Relaxed structures: Al2Cu

In Al2Cu, every Al atom was replaced by Ga, Ru or In. Each began in the structure of Al2Cu, and the atoms and the lattice relaxed within its symmetry.

Ga2Cu (Fm-3m), relaxed in PBEsol (VASP):
{"group": "Fm-3m", "cell": {"a": 5.743}, "sites": [["Cu", "4b", 0, 0, 0.5], ["Ga", "8c", 0.25, 0.25, 0.25]]}
